Relaxed structures: Ta2O5

Hydrostatic pressure was applied to Ta2O5. The atoms and the lattice relaxed at each pressure.

Ta2O5 (I4/mmm), at 2.5 GPa, relaxed in PBEsol (Quantum ESPRESSO):
{"group": "I4/mmm", "cell": {"a": 5.216, "c": 9.44}, "sites": [["O", "2a", 0, 0, 0], ["O", "8f", 0.25, 0.25, 0.25], ["Ta", "4e", 0, 0, 0.1977]]}

Ta2O5 (I4/mmm), at 5 GPa, relaxed in PBEsol (Quantum ESPRESSO):
{"group": "I4/mmm", "cell": {"a": 5.206, "c": 9.329}, "sites": [["O", "2a", 0, 0, 0], ["O", "8f", 0.25, 0.25, 0.25], ["Ta", "4e", 0, 0, 0.1987]]}

Ta2O5 (I4/mmm), at 10 GPa, relaxed in PBEsol (Quantum ESPRESSO):
{"group": "I4/mmm", "cell": {"a": 5.195, "c": 9.08}, "sites": [["O", "2a", 0, 0, 0], ["O", "8f", 0.25, 0.25, 0.25], ["Ta", "4e", 0, 0, 0.2016]]}
